Computed properties of Hf4ZrMn5 (P4/mmm)

This crystal was built from Hf4ZrCo5 (P4/mmm) by replacing Co by Mn.

Method
VASP relaxed the cell in r2SCAN, with PBE PAW potentials (Mn_pv, Zr_sv, Hf_pv), a 500 eV cutoff, Gaussian smearing of 0.1 eV. A copy was also relaxed with the machine-learned potential PET-OMat-S.

Computing times, on virtual CPUs of a shared Intel Xeon server
Method | k-points | One run
r2SCAN (VASP) | 10×10×2 | not given
PET-OMat-S | n/a | under 1 s on 1 CPU
PBEsol+DMFT (w2dynamics) | 10×10×2 | 8.7 min on 16 CPUs
One run is the wall time to compute the 10-atom cell from scratch, at fixed geometry with those k-points, plus any analysis of its bands, orbitals and charges, which differs between methods. DMFT's k-points and times are for primitive cells, which can have fewer atoms, and one run covers its bands and all the iterations of its loop.

In a related crystal, the density of states at E_F still moved on a denser k-mesh. r2SCAN tends to overstate a metal's moments. The formation energy's elemental references include antiferromagnetic fcc Mn. The density of states is a broadened average over interpolated bands, and can be 20% or more from the value at the Fermi level itself. The spins were started parallel, and another order may lie lower.

Structure
The crystal is tetragonal, P4/mmm (No. 123), with a = 3.316 Å, c = 16.413 Å. Its sites are Mn 1d (1/2, 1/2, 1/2), 2h (1/2, 1/2, 0.1086), 2h (1/2, 1/2, 0.3025); Zr 1a (0, 0, 0); Hf 2g (0, 0, 0.2055), 2g (0, 0, 0.4005).

Stability
At 0 K, PET-OMat-S finds no imaginary vibration in a supercell of 40 atoms.

Properties
Property | r2SCAN | PET-OMat-S
Formation energy (eV/atom) | −0.027 | −0.148
Spin moment per atom (μB) | 1.25 | n/a
Volume per atom (Å³) | 18.05 | 16.01
Bulk modulus (GPa) | n/a | 133
Density of states at E_F (states/eV per atom) | 1.46 | n/a

It has no band gap in r2SCAN, and the states at the Fermi level are mainly Mn d and Hf d. Dynamical mean-field theory (PBEsol+DMFT in w2dynamics; U = 6 eV and J = 0.76 eV on Mn d) describes the paramagnet at 600 K. Such results depend on U and J. The paramagnet is a metal whose quasiparticles are damped, so its mass enhancement is rough. It has a mass enhancement of 2.3 and unscreened d moments of up to 1.7 μB.